Relaxed structures: YScSi2O7

In YScSi2O7, one Si atom in 6 was replaced by Fe, Ga or In. All runs used one cell of 33 atoms, in which the atoms and the lattice relaxed.

Fe substituting for Si in YScSi2O7 (C2), 1 in 6, spin-polarized, relaxed in PBE:
33
Lattice="5.7358 0.0442 4.7203 4.3913 -4.3688 -4.643 4.4445 4.4032 -4.6254" pbc="T T T"
Fe 9.906 -0.005 -7.323
O 8.301 -0.698 -6.711
Si 6.765 -0.08 -6.496
O 10.693 0.173 -5.759
O 6.697 1.341 -5.675
O 6.177 -1.316 -5.583
Y 7.831 -2.53 -4.689
Sc 7.835 2.814 -4.662
O 5.892 3.136 -3.894
O 5.687 -2.903 -3.58
O 9.324 -1.237 -3.607
O 9.039 1.454 -3.526
O 4.897 0.069 -3.307
O 11.768 0.076 -3.233
Si 8.855 0.048 -2.686
O 7.282 -0.276 -2.336
Si 5.725 0.035 -1.894
O 2.888 0.075 -1.309
O 9.63 0.088 -1.244
O 8.909 -2.949 -0.967
O 5.612 1.427 -1.019
O 5.282 -1.237 -0.939
O 8.644 3.154 -0.933
Sc 10.11 -1.563 0.086
Y 10.107 1.8 0.073
Sc 6.791 2.828 0.084
Y 6.746 -2.537 0.156
O 8.271 -1.221 1.077
O 7.977 1.442 1.11
O 3.838 0.077 1.344
Si 7.809 0.066 1.995
O 6.229 -0.264 2.354
Si 4.65 0.047 2.771

Ga substituting for Si in YScSi2O7 (C2), 1 in 6, spin-polarized, relaxed in PBE:
33
Lattice="5.7093 0.0096 4.7425 4.3935 -4.435 -4.6597 4.3987 4.4285 -4.6485" pbc="T T T"
Ga 9.89 -0.028 -7.431
O 8.267 -0.582 -6.706
Si 6.719 -0.063 -6.54
O 10.78 -0.003 -5.804
O 6.586 1.368 -5.75
O 6.151 -1.304 -5.627
Y 7.739 -2.582 -4.714
Sc 7.748 2.759 -4.672
O 5.961 2.949 -3.774
O 5.631 -2.895 -3.701
O 9.268 -1.3 -3.634
O 9.004 1.388 -3.588
O 4.842 0.034 -3.292
O 11.701 0.004 -3.261
Si 8.815 -0.001 -2.713
O 7.234 -0.286 -2.369
Si 5.686 -0.001 -1.88
O 2.859 0.036 -1.307
O 9.581 0.048 -1.271
O 5.556 1.373 -0.979
O 8.847 -3.018 -0.948
O 5.277 -1.294 -0.936
O 8.643 3.138 -0.904
Y 6.731 -2.638 0.126
Sc 10.072 -1.626 0.104
Y 10.118 1.749 0.07
Sc 6.758 2.772 0.106
O 8.188 -1.27 1.073
O 7.979 1.413 1.134
O 3.779 0.077 1.402
Si 7.774 0.028 1.998
O 6.183 -0.217 2.367
Si 4.615 0.036 2.828
